Relaxed structures: CaCuP

In CaCuP, one Cu atom in 8 was replaced by Pd, Au or Hg. All runs used one cell of 24 atoms, in which the atoms and the lattice relaxed.

Pd substituting for Cu in CaCuP (P63/mmc), 1 in 8, relaxed in r2SCAN:
{"group": "P-6m2", "cell": {"a": 8.029, "c": 7.963}, "sites": [["Ca", "2h", "1/3", "2/3", 0.252], ["Ca", "6n", 0.3361, 0.1681, 0.2485], ["Cu", "1b", 0, 0, 0.5], ["Cu", "3j", 0.167, 0.3339, 0], ["Cu", "3k", 0.5001, 0.0003, 0.5], ["P", "1a", 0, 0, 0], ["P", "1f", "2/3", "1/3", 0.5], ["P", "3j", 0.0095, 0.5048, 0], ["P", "3k", 0.1664, 0.3328, 0.5], ["Pd", "1e", "2/3", "1/3", 0]]}

Pd substituting for Cu in CaCuP (P63/mmc), 1 in 8, relaxed in PBEsol:
{"group": "P-6m2", "cell": {"a": 7.971, "c": 7.869}, "sites": [["Ca", "2h", "1/3", "2/3", 0.2519], ["Ca", "6n", 0.3357, 0.1678, 0.2486], ["Cu", "1b", 0, 0, 0.5], ["Cu", "3j", 0.1668, 0.3336, 0], ["Cu", "3k", 0.5001, 0.0003, 0.5], ["P", "1a", 0, 0, 0], ["P", "1f", "2/3", "1/3", 0.5], ["P", "3j", 0.0089, 0.5045, 0], ["P", "3k", 0.1664, 0.3329, 0.5], ["Pd", "1e", "2/3", "1/3", 0]]}

Au substituting for Cu in CaCuP (P63/mmc), 1 in 8, relaxed in r2SCAN:
{"group": "P-6m2", "cell": {"a": 8.087, "c": 7.906}, "sites": [["Au", "1b", 0, 0, 0.5], ["Ca", "2h", "1/3", "2/3", 0.2465], ["Ca", "6n", 0.335, 0.1675, 0.2494], ["Cu", "1e", "2/3", "1/3", 0], ["Cu", "3j", 0.1663, 0.3326, 0], ["Cu", "3k", 0.5009, 0.0018, 0.5], ["P", "1a", 0, 0, 0], ["P", "1f", "2/3", "1/3", 0.5], ["P", "3j", 0.5002, 0.0003, 0], ["P", "3k", 0.1746, 0.3492, 0.5]]}

Au substituting for Cu in CaCuP (P63/mmc), 1 in 8, relaxed in PBEsol:
{"group": "P-6m2", "cell": {"a": 8.023, "c": 7.823}, "sites": [["Au", "1b", 0, 0, 0.5], ["Ca", "2h", "1/3", "2/3", 0.2464], ["Ca", "6n", 0.3354, 0.1677, 0.2491], ["Cu", "1e", "2/3", "1/3", 0], ["Cu", "3j", 0.1663, 0.3326, 0], ["Cu", "3k", 0.501, 0.002, 0.5], ["P", "1a", 0, 0, 0], ["P", "1f", "2/3", "1/3", 0.5], ["P", "3j", 0.5001, 0.0002, 0], ["P", "3k", 0.1745, 0.349, 0.5]]}

Hg substituting for Cu in CaCuP (P63/mmc), 1 in 8, relaxed in r2SCAN:
{"group": "P-6m2", "cell": {"a": 8.077, "c": 8.03}, "sites": [["Ca", "2h", "1/3", "2/3", 0.2419], ["Ca", "6n", 0.3391, 0.1696, 0.2446], ["Cu", "1e", "2/3", "1/3", 0], ["Cu", "3j", 0.1661, 0.3321, 0], ["Cu", "3k", 0.5019, 0.0039, 0.5], ["Hg", "1b", 0, 0, 0.5], ["P", "1a", 0, 0, 0], ["P", "1f", "2/3", "1/3", 0.5], ["P", "3j", 0, 0.5, 0], ["P", "3k", 0.1782, 0.3565, 0.5]]}

Hg substituting for Cu in CaCuP (P63/mmc), 1 in 8, relaxed in PBEsol:
{"group": "P-6m2", "cell": {"a": 8.015, "c": 7.939}, "sites": [["Ca", "2h", "1/3", "2/3", 0.258], ["Ca", "6n", 0.3271, 0.1635, 0.2555], ["Cu", "1b", 0, 0, 0.5], ["Cu", "3j", 0.1645, 0.3291, 0], ["Cu", "3k", 0.5006, 0.0012, 0.5], ["Hg", "1e", "2/3", "1/3", 0], ["P", "1a", 0, 0, 0], ["P", "1f", "2/3", "1/3", 0.5], ["P", "3j", 0.0234, 0.5117, 0], ["P", "3k", 0.1668, 0.3335, 0.5]]}
